Relaxed structures: ReB2

In ReB2, every B atom was replaced by C or Ga. Each began in the structure of ReB2, and the atoms and the lattice relaxed within its symmetry.

ReC2 (P63/mmc), unstable to distortion according to a learned potential, relaxed in r2SCAN (VASP) (doubtful):
{"group": "P6_3/mmc", "cell": {"a": 3.174, "c": 6.703}, "sites": [["C", "4f", "1/3", "2/3", 0.5917], ["Re", "2c", "1/3", "2/3", 0.25]]}

ReGa2 (P63/mmc), relaxed in r2SCAN (VASP):
{"group": "P6_3/mmc", "cell": {"a": 3.506, "c": 9.025}, "sites": [["Ga", "4f", "1/3", "2/3", 0.578], ["Re", "2c", "1/3", "2/3", 0.25]]}

ReC2 (P63/mmc), held on the lattice of ReB2, relaxed in r2SCAN (VASP):
{"group": "P6_3/mmc", "cell": {"a": 2.907, "c": 7.471}, "sites": [["C", "4f", "1/3", "2/3", 0.5536], ["Re", "2c", "1/3", "2/3", 0.25]]}
